Trigonal Pb5CdS5Se from first principles

Pb5CdS5Se was derived from Pb5SnS5Se (P3m1; itself made from PbS by substitution) by replacing Sn by Cd.

HSE06: hybrid DFT (our DFT code), gave the structure
r2SCAN: meta-GGA DFT (our DFT code), relaxed for itself
PET-OMAD-S: machine-learned potential, relaxed for itself

Computing times, on virtual CPUs of a shared AMD EPYC server
Method | k-points | One run
HSE06 (our DFT code) | 4×4×1 | 86 s on 1 CPU
r2SCAN (our DFT code) | 7×7×1 | 44 s on 1 CPU
TASK (VASP) | 7×7×1 | not given
HISS (our DFT code) | 4×4×1 | 92 s on 1 CPU
PET-OMAD-S | n/a | under 1 s on 1 CPU
One run is the wall time to compute the 12-atom cell from scratch, at fixed geometry with those k-points, plus any analysis of its bands, orbitals and charges, which differs between methods. Semilocal runs correct the energies, forces and stresses of HSE06 (our DFT code) and HISS (our DFT code) for a coarse k-mesh, and a single run's time leaves them out.

Spin-orbit coupling is left out of the properties listed below, though the crystal holds Pb. The formation energy's elemental references include the S8 molecule. The HSE06 k-mesh is coarse, which can put its gap about 0.05 eV off.

data_Pb5CdS5Se
_symmetry_space_group_name_H-M 'P3m1'
_symmetry_Int_Tables_number 156
_cell_length_a 4.185
_cell_length_b 4.185
_cell_length_c 20.502
_cell_angle_alpha 90
_cell_angle_beta 90
_cell_angle_gamma 120
loop_
_atom_site_label
_atom_site_fract_x
_atom_site_fract_y
_atom_site_fract_z
S1 0 0 0.2473
S2 0.3333 0.6667 0.4167
S3 0.6667 0.3333 0.5862
S4 0 0 0.7557
S5 0.3333 0.6667 0.9261
Se1 0.6667 0.3333 0.0708
Cd1 0 0 0.9946
Pb1 0.3333 0.6667 0.162
Pb2 0.6667 0.3333 0.331
Pb3 0 0 0.5004
Pb4 0.3333 0.6667 0.67
Pb5 0.6667 0.3333 0.8393

Band gap (eV): HSE06 gives 0.96, r2SCAN gives 0.81
Formation energy (eV/atom): HSE06 gives −0.576, r2SCAN gives −0.686, PET-OMAD-S gives −0.538
Volume per atom (Å³): HSE06 gives 25.91, r2SCAN gives 25.96, PET-OMAD-S gives 25.09
Bulk modulus (GPa): PET-OMAD-S gives 55

In HSE06 the gap is direct. TASK in the program VASP disagrees on the band gap, giving 1.59 eV. PBEsol in our DFT code disagrees on the band gap, giving 0.32 eV.

At 0 K, HSE06 finds no imaginary vibration at the zone centre.